Trigonal Cu4SnSb10 from first principles

The starting structure is that of Cu4SnP10 (R3m), with P replaced by Sb.

How was it computed?
Structure relaxed by PBE in the program GPAW.

Computing times, on virtual CPUs of a shared server
Method | k-points | One run
PBE (GPAW) | 4×4×4 | 3.8 min on 8 CPUs
LAK (VASP) | 4×4×4 | not given
One run is the wall time to compute the 15-atom cell from scratch, at fixed geometry with those k-points, plus any analysis of its bands, orbitals and charges, which differs between methods.

What does the calculation predict?
Formation energy (eV/atom): PBE gives 0.155
Volume per atom (Å³): PBE gives 32.82

It has no band gap in PBE. Local-orbital LDA in the program SIESTA disagrees on the formation energy, giving 0.356 eV/atom. The machine-learned potential MACE-MPA-0 has no result, as it relaxes the crystal to another structure.

What is known of its stability?
At 0 K, local-orbital LDA in the program SIESTA finds no imaginary vibration at the zone centre. In PBE it is unstable against its elements.

Where are the atoms?
The crystal is trigonal (R3m). Its primitive cell in extended XYZ format, in Å:
15
Lattice="4.4216 2.5528 7.2686 -4.4216 2.5528 7.2686 0 -5.1056 7.2686" pbc="T T T"
Cu 0 0 0.025
Cu 2.464 1.423 11.863
Cu 0 -2.846 11.863
Cu -2.464 1.423 11.863
Sn 0 0 8.923
Sb 0 -2.454 3.741
Sb -2.126 1.227 3.741
Sb 0 0 19.277
Sb 0 2.699 15.426
Sb -2.103 -1.214 7.132
Sb 2.126 1.227 3.741
Sb 2.337 -1.349 15.426
Sb -2.337 -1.349 15.426
Sb 2.103 -1.214 7.132
Sb 0 2.429 7.132

Sn has 3 Sb at 3.02 Å.